Relaxed structures: Pd2In3

The amount of Nb in Pd2In3 was varied, by putting it in place of one Pd atom in cells of 45, 30 and 15 atoms. In each cell the atoms and the lattice relaxed.

Pd2In3 (P-3m1), relaxed in r2SCAN+D3(BJ):
{"group": "P-3m1", "cell": {"a": 4.518, "c": 5.553}, "sites": [["In", "1a", 0, 0, 0], ["In", "2d", "1/3", "2/3", 0.3558], ["Pd", "2d", "1/3", "2/3", 0.8492]]}

Nb substituting for Pd in Pd2In3 (P-3m1), 5.56% Nb, relaxed in r2SCAN:
{"group": "R3m", "cell": {"a": 13.712, "c": 16.734}, "sites": [["In", "3a", 0, 0, 0.3266], ["In", "3a", 0, 0, 0.6594], ["In", "3a", 0, 0, 0.9902], ["In", "9b", 0.1099, 0.555, 0.8972], ["In", "9b", 0.1102, 0.5551, 0.562], ["In", "9b", 0.1104, 0.2209, 0.5639], ["In", "9b", 0.2203, 0.4406, 0.7752], ["In", "9b", 0.2206, 0.1103, 0.7773], ["In", "9b", 0.2222, 0.1111, 0.4454], ["In", "18c", 0.0014, 0.3334, 0.3264], ["Nb", "3a", 0, 0, 0.1593], ["Pd", "3a", 0, 0, 0.492], ["Pd", "3a", 0, 0, 0.8284], ["Pd", "9b", 0.1078, 0.5539, 0.726], ["Pd", "9b", 0.1091, 0.5545, 0.0639], ["Pd", "9b", 0.1103, 0.5552, 0.3945], ["Pd", "18c", 0.0005, 0.335, 0.1616]]}

Nb substituting for Pd in Pd2In3 (P-3m1), 5.56% Nb, relaxed in PBEsol:
{"group": "R3m", "cell": {"a": 13.63, "c": 16.62}, "sites": [["In", "3a", 0, 0, 0.3259], ["In", "3a", 0, 0, 0.659], ["In", "3a", 0, 0, 0.9892], ["In", "9b", 0.11, 0.555, 0.5624], ["In", "9b", 0.1102, 0.5551, 0.8976], ["In", "9b", 0.1105, 0.2209, 0.564], ["In", "9b", 0.2201, 0.4402, 0.7751], ["In", "9b", 0.221, 0.1105, 0.7775], ["In", "9b", 0.2221, 0.4443, 0.1118], ["In", "18c", 0.0014, 0.3334, 0.3262], ["Nb", "3a", 0, 0, 0.1581], ["Pd", "3a", 0, 0, 0.4915], ["Pd", "3a", 0, 0, 0.8273], ["Pd", "9b", 0.1091, 0.5546, 0.7272], ["Pd", "9b", 0.1095, 0.5548, 0.0644], ["Pd", "9b", 0.1109, 0.5554, 0.3949], ["Pd", "18c", 0.0006, 0.3347, 0.1611]]}

Nb substituting for Pd in Pd2In3 (P-3m1), 5.56% Nb, relaxed in r2SCAN+D3(BJ):
{"group": "R3m", "cell": {"a": 13.629, "c": 16.651}, "sites": [["In", "3a", 0, 0, 0.3268], ["In", "3a", 0, 0, 0.6593], ["In", "3a", 0, 0, 0.9902], ["In", "9b", 0.1096, 0.5548, 0.8973], ["In", "9b", 0.1101, 0.555, 0.5622], ["In", "9b", 0.1104, 0.2208, 0.5639], ["In", "9b", 0.2203, 0.4406, 0.7748], ["In", "9b", 0.2208, 0.1104, 0.7773], ["In", "9b", 0.2222, 0.4444, 0.1121], ["In", "18c", 0.0014, 0.3335, 0.3263], ["Nb", "3a", 0, 0, 0.1596], ["Pd", "3a", 0, 0, 0.4925], ["Pd", "3a", 0, 0, 0.8284], ["Pd", "9b", 0.1081, 0.554, 0.726], ["Pd", "9b", 0.1094, 0.5547, 0.0636], ["Pd", "9b", 0.1106, 0.5553, 0.3945], ["Pd", "18c", 0.0004, 0.3349, 0.1617]]}

Nb substituting for Pd in Pd2In3 (P-3m1), 5.56% Nb, relaxed in HSE06:
{"group": "R3m", "cell": {"a": 13.723, "c": 16.746}, "sites": [["In", "3a", 0, 0, 0.3266], ["In", "3a", 0, 0, 0.6596], ["In", "3a", 0, 0, 0.9911], ["In", "9b", 0.1103, 0.5551, 0.5619], ["In", "9b", 0.1104, 0.2209, 0.5641], ["In", "9b", 0.1105, 0.5553, 0.8968], ["In", "9b", 0.2205, 0.1103, 0.7772], ["In", "9b", 0.2208, 0.4415, 0.775], ["In", "9b", 0.2217, 0.1109, 0.4459], ["In", "18c", 0.002, 0.3337, 0.3262], ["Nb", "3a", 0, 0, 0.1602], ["Pd", "3a", 0, 0, 0.4917], ["Pd", "3a", 0, 0, 0.8287], ["Pd", "9b", 0.1065, 0.5533, 0.7259], ["Pd", "9b", 0.109, 0.5545, 0.0643], ["Pd", "9b", 0.1099, 0.5549, 0.3951], ["Pd", "18c", 0.0004, 0.3346, 0.161]]}

Nb substituting for Pd in Pd2In3 (P-3m1), 8.33% Nb, relaxed in r2SCAN:
{"group": "P31m", "cell": {"a": 7.947, "c": 11.116}, "sites": [["In", "1a", 0, 0, 0.1856], ["In", "1a", 0, 0, 0.6765], ["In", "2b", "1/3", "2/3", 0.1757], ["In", "2b", "1/3", "2/3", 0.6754], ["In", "3c", 0, 0.3314, 0.8201], ["In", "3c", 0, 0.3357, 0.3228], ["In", "3c", 0, 0.6585, 0.005], ["In", "3c", 0, 0.6689, 0.4998], ["Nb", "1a", 0, 0, 0.9308], ["Pd", "1a", 0, 0, 0.4297], ["Pd", "2b", "1/3", "2/3", 0.4233], ["Pd", "2b", "1/3", "2/3", 0.9224], ["Pd", "3c", 0, 0.3309, 0.0752], ["Pd", "3c", 0, 0.3402, 0.5715]]}

Nb substituting for Pd in Pd2In3 (P-3m1), 8.33% Nb, relaxed in PBEsol:
{"group": "P31m", "cell": {"a": 7.898, "c": 11.04}, "sites": [["In", "1a", 0, 0, 0.186], ["In", "1a", 0, 0, 0.6775], ["In", "2b", "1/3", "2/3", 0.1761], ["In", "2b", "1/3", "2/3", 0.6759], ["In", "3c", 0, 0.3318, 0.8197], ["In", "3c", 0, 0.3357, 0.3222], ["In", "3c", 0, 0.6581, 0.0049], ["In", "3c", 0, 0.6688, 0.5], ["Nb", "1a", 0, 0, 0.9316], ["Pd", "1a", 0, 0, 0.4305], ["Pd", "2b", "1/3", "2/3", 0.4243], ["Pd", "2b", "1/3", "2/3", 0.9234], ["Pd", "3c", 0, 0.3292, 0.0739], ["Pd", "3c", 0, 0.3394, 0.5709]]}

Nb substituting for Pd in Pd2In3 (P-3m1), 8.33% Nb, relaxed in r2SCAN+D3(BJ):
{"group": "P31m", "cell": {"a": 7.899, "c": 11.061}, "sites": [["In", "1a", 0, 0, 0.1855], ["In", "1a", 0, 0, 0.6763], ["In", "2b", "1/3", "2/3", 0.176], ["In", "2b", "1/3", "2/3", 0.6757], ["In", "3c", 0, 0.3316, 0.8199], ["In", "3c", 0, 0.3356, 0.3225], ["In", "3c", 0, 0.6587, 0.0055], ["In", "3c", 0, 0.6689, 0.4997], ["Nb", "1a", 0, 0, 0.9304], ["Pd", "1a", 0, 0, 0.4294], ["Pd", "2b", "1/3", "2/3", 0.4234], ["Pd", "2b", "1/3", "2/3", 0.9224], ["Pd", "3c", 0, 0.3308, 0.0751], ["Pd", "3c", 0, 0.34, 0.5716]]}

Nb substituting for Pd in Pd2In3 (P-3m1), 8.33% Nb, relaxed in HSE06:
{"group": "P31m", "cell": {"a": 7.954, "c": 11.114}, "sites": [["In", "1a", 0, 0, 0.185], ["In", "1a", 0, 0, 0.6762], ["In", "2b", "1/3", "2/3", 0.1757], ["In", "2b", "1/3", "2/3", 0.6756], ["In", "3c", 0, 0.3298, 0.8205], ["In", "3c", 0, 0.3356, 0.3229], ["In", "3c", 0, 0.6595, 0.0053], ["In", "3c", 0, 0.669, 0.4997], ["Nb", "1a", 0, 0, 0.93], ["Pd", "1a", 0, 0, 0.4299], ["Pd", "2b", "1/3", "2/3", 0.424], ["Pd", "2b", "1/3", "2/3", 0.9231], ["Pd", "3c", 0, 0.3314, 0.0746], ["Pd", "3c", 0, 0.3404, 0.5711]]}

Nb substituting for Pd in Pd2In3 (P-3m1), 16.7% Nb, relaxed in r2SCAN:
15
Lattice="2.3075 -3.9967 5.5778 2.3075 3.9967 5.5778 -4.615 0 5.5778" pbc="T T T"
In 0.057 0.024 5.551
Nb -2.307 -1.332 6.343
Pd 2.307 -1.332 6.45
Pd 0 2.664 6.407
In -0.021 -2.641 7.579
In -2.318 1.302 7.579
In 2.339 1.339 7.579
In 0 2.664 9.106
In -2.307 -1.332 9.2
In 2.307 -1.332 9.199
Pd 0.02 -2.682 10.346
Pd 2.282 1.324 10.346
Pd -2.302 1.358 10.346
In -0.008 -0.062 11.128
In 4.566 0.038 11.128

Nb substituting for Pd in Pd2In3 (P-3m1), 16.7% Nb, relaxed in PBEsol:
15
Lattice="2.292 -3.9698 5.5412 2.292 3.9698 5.5412 -4.5839 0 5.5412" pbc="T T T"
In 0.062 0.027 5.512
Nb -2.292 -1.323 6.289
Pd 2.292 -1.323 6.399
Pd 0 2.647 6.35
In -0.019 -2.622 7.537
In -2.304 1.294 7.537
In 2.323 1.328 7.537
In 0 2.647 9.037
In -2.292 -1.323 9.133
In 2.292 -1.323 9.134
Pd 0.018 -2.681 10.292
Pd 2.253 1.325 10.292
Pd -2.271 1.356 10.292
In -0.008 -0.067 11.053
In 4.53 0.041 11.053

Nb substituting for Pd in Pd2In3 (P-3m1), 16.7% Nb, relaxed in r2SCAN+D3(BJ):
15
Lattice="2.2929 -3.9715 5.5528 2.2929 3.9715 5.5528 -4.5859 0 5.5528" pbc="T T T"
In 0.057 0.024 5.523
Nb -2.293 -1.324 6.318
Pd 2.293 -1.324 6.425
Pd 0 2.648 6.381
In -0.02 -2.625 7.547
In -2.303 1.296 7.547
In 2.322 1.329 7.547
In 0 2.648 9.066
In -2.293 -1.324 9.159
In 2.293 -1.324 9.157
Pd 0.017 -2.667 10.297
Pd -2.285 1.348 10.297
Pd 2.268 1.318 10.297
In -0.008 -0.061 11.076
In 4.537 0.037 11.076

Nb substituting for Pd in Pd2In3 (P-3m1), 16.7% Nb, relaxed in HSE06:
15
Lattice="2.3102 -4.0014 5.5744 2.3102 4.0014 5.5744 -4.6204 0 5.5744" pbc="T T T"
In 0.045 0.018 5.552
Nb -2.31 -1.334 6.352
Pd 2.31 -1.334 6.441
Pd 0 2.668 6.398
In -0.032 -2.645 7.565
In -2.314 1.295 7.565
In 2.346 1.35 7.565
In 0 2.668 9.113
In -2.31 -1.334 9.194
In 2.31 -1.334 9.194
Pd 0.018 -2.674 10.34
Pd 2.296 1.321 10.34
Pd -2.314 1.353 10.34
In -0.007 -0.048 11.127
In 4.582 0.03 11.127
